Tetragonal Pb3ZrTi2O9 from first principles

The starting structure is that of PbTiO3 (P4mm), with 1/3 of the Ti replaced by Zr in one ordered arrangement.

The geometry is from PBE (our DFT code, 420 eV cutoff) under symmetry constraints. Single-point runs followed with the hybrid HSE06 (our DFT code) and local-orbital PBEsol+U (SIESTA; U = 3.5 eV on Ti 3d).

Computing times, on virtual CPUs of a shared Intel Xeon (Granite Rapids) server
Method | k-points | One run
PBE (our DFT code) | 7×7×2 | 1.8 min on 1 CPU
PBEsol+U (SIESTA) | 7×7×2 | not given
r2SCAN (our DFT code) | 7×7×2 | 89 s on 1 CPU
HSE06 (our DFT code) | 4×4×1 | 3.3 min on 1 CPU
One run is the wall time to compute the 15-atom cell from scratch, at fixed geometry with those k-points, plus any analysis of its bands, orbitals and charges, which differs between methods.

 So the relaxed lattice, and any moduli, can be off. Spin-orbit coupling is left out of the properties listed below, though the crystal holds Pb.

data_Pb3ZrTi2O9
_symmetry_space_group_name_H-M 'P4mm'
_symmetry_Int_Tables_number 99
_cell_length_a 3.916
_cell_length_b 3.916
_cell_length_c 14.134
_cell_angle_alpha 90
_cell_angle_beta 90
_cell_angle_gamma 90
loop_
_atom_site_label
_atom_site_fract_x
_atom_site_fract_y
_atom_site_fract_z
O1 0 0.5 0.1515
O2 0.5 0.5 0.3362
O3 0 0.5 0.5052
O4 0.5 0.5 0.66
O5 0 0.5 0.8261
O6 0.5 0.5 0.9813
Ti1 0.5 0.5 0.5368
Ti2 0.5 0.5 0.8582
Zr1 0.5 0.5 0.1999
Pb1 0 0 0.0397
Pb2 0 0 0.3962
Pb3 0 0 0.7161

Property | Method and value
Band gap (eV) | PBE gives 1.89, HSE06 gives 3.14, PBEsol+U gives 2.26
Formation energy (eV/atom) | PBE gives −2.351
Volume per atom (Å³) | PBE gives 14.45
Bulk modulus (GPa) | PBE gives 59

In PBE the gap is indirect; the valence edge is mainly O p and Pb s; the conduction edge is mainly Ti d. PBEsol in the program VASP disagrees on the volume per atom, giving 13.06 Å³.

At 0 K, PBE finds no imaginary vibration at the zone centre, though the machine-learned potential SevenNet-l3i5 finds a vibration that is very soft or unstable.